Hexagonal RhZn2Ga from first principles

The starting structure is a calculated one from the Alexandria database (agm002385015).

How was it computed?
Our DFT code relaxed the cell in r2SCAN, with our DFT code's soft PAW datasets, plane waves to 500 eV, Gaussian smearing of 0.1 eV. A copy was also relaxed with the hybrid HSE06 (our DFT code), PBEsol (our DFT code) and the machine-learned potential PET-OMat-S.

Computing times, on virtual CPUs of a shared AMD EPYC server
Method | k-points | One run
r2SCAN (our DFT code) | 11×11×5 | 38 s on 1 CPU
r2SCAN (VASP) | 11×11×5 | not given
PBEsol (our DFT code) | 11×11×5 | 25 s on 1 CPU
r2SCAN+SOC (our DFT code) | 11×11×5 | 59 s on 2 CPUs
HSE06 (our DFT code) | 9×9×4 | 44 s on 6 CPUs
PET-OMat-S | n/a | under 1 s on 1 CPU
PBEsol+DMFT (w2dynamics) | 14×14×6 | not given
One run is the wall time to compute the 8-atom cell from scratch, at fixed geometry with those k-points, plus any analysis of its bands, orbitals and charges, which differs between methods. DMFT's k-points and times are for primitive cells, which can have fewer atoms, and one run covers its bands and all the iterations of its loop.

HSE06 tends to make a metal's bands too wide and its moments too large, so a GGA is often nearer to measurement. The density of states is a broadened average over interpolated bands, and can be 20% or more from the value at the Fermi level itself.

What does the calculation predict?
Property | r2SCAN | HSE06 | PBEsol | PET-OMat-S
Formation energy (eV/atom) | −0.370 | −0.459 | −0.334 | −0.343
Volume per atom (Å³) | 15.11 | 15.34 | 14.91 | 15.67
Bulk modulus (GPa) | n/a | n/a | 133 | 110
Density of states at E_F (states/eV per atom) | 0.44 | 0.38 | 0.45 | n/a
Shear modulus (GPa) | n/a | n/a | 42 | 36
Debye temperature from elasticity (K) | n/a | n/a | 304 | 285
Highest phonon at Γ (cm⁻¹) | n/a | n/a | 265 | 249

It has no band gap in r2SCAN. It has none in HSE06 either. Dynamical mean-field theory (PBEsol+DMFT in w2dynamics; U = 4.5 eV and J = 0.67 eV on Rh d) describes the paramagnet at 600 K. Such results depend on U and J. The paramagnet is a Fermi liquid. It has a mass enhancement of 1.0 and no large unscreened d moment.

What is known of its stability?
At 0 K, PET-OMat-S finds no imaginary vibration in a supercell of 32 atoms.

Where are the atoms?
The crystal is hexagonal (P63/mmc). Its primitive cell in POSCAR format:
RhZn2Ga
1.0
4.1802 0 0
-2.0901 3.6201 0
0 0 7.986
Zn Ga Rh
4 2 2
Direct
0.3333 0.6667 0.5748
0.6667 0.3333 0.4252
0.6667 0.3333 0.0748
0.3333 0.6667 0.9252
0 0 0.25
0 0 0.75
0.3333 0.6667 0.25
0.6667 0.3333 0.75